Relaxed structures: LuAlO3

The amount of P in LuAlO3 was varied, by putting it in place of one O atom (next to 2 Al and 2 Lu) in cells of 40 and 10 atoms. In each cell the atoms and the lattice relaxed.

P substituting for O (next to 2 Al and 2 Lu) in LuAlO3 (R32), 4.17% P, spin-polarized, relaxed in LDA (VASP):
{"group": "C2", "cell": {"a": 11.494, "b": 10.505, "c": 7.49, "beta": 96.13}, "sites": [["Al", "4c", 0.0918, 0.9987, 0.387], ["Al", "4c", 0.1435, 0.7439, 0.0856], ["Al", "4c", 0.1447, 0.5023, 0.3891], ["Al", "4c", 0.1503, 0.2538, 0.1025], ["Lu", "4c", 0.0939, 0.4921, 0.8643], ["Lu", "4c", 0.114, 0.0033, 0.9159], ["Lu", "4c", 0.1417, 0.7583, 0.6057], ["Lu", "4c", 0.1554, 0.2315, 0.6151], ["O", "2a", 0, 0.1712, 0], ["O", "2a", 0, 0.6623, 0], ["O", "2b", 0, 0.8667, 0.5], ["O", "4c", 0.0635, 0.0661, 0.6458], ["O", "4c", 0.0808, 0.9115, 0.1667], ["O", "4c", 0.1012, 0.4227, 0.1598], ["O", "4c", 0.102, 0.5703, 0.6092], ["O", "4c", 0.163, 0.1702, 0.3307], ["O", "4c", 0.1652, 0.6666, 0.3149], ["O", "4c", 0.1747, 0.8191, 0.8664], ["O", "4c", 0.183, 0.3147, 0.8718], ["O", "4c", 0.229, 0.9223, 0.4991], ["O", "4c", 0.2407, 0.6115, 0.9862], ["P", "2b", 0, 0.3821, 0.5]]}

P substituting for O (next to 2 Al and 2 Lu) in LuAlO3 (R32), 16.7% P, spin-polarized, relaxed in LDA (VASP):
10
Lattice="-2.3639 4.4891 1.0265 -2.4782 -4.5602 -0.0298 1.5549 2.1141 5.7621" pbc="T T T"
O -1.696 -2.995 0.057
Al -2.219 -1.457 0.782
O -3.959 -1.265 0.766
O -1.476 -1.158 2.343
Lu -2.016 4.335 2.751
P -1.421 1.554 2.95
Lu -1.286 -2.467 3.989
O -1.17 4.442 4.651
O -0.012 2.17 5.834
Al -0.776 3.754 6.276
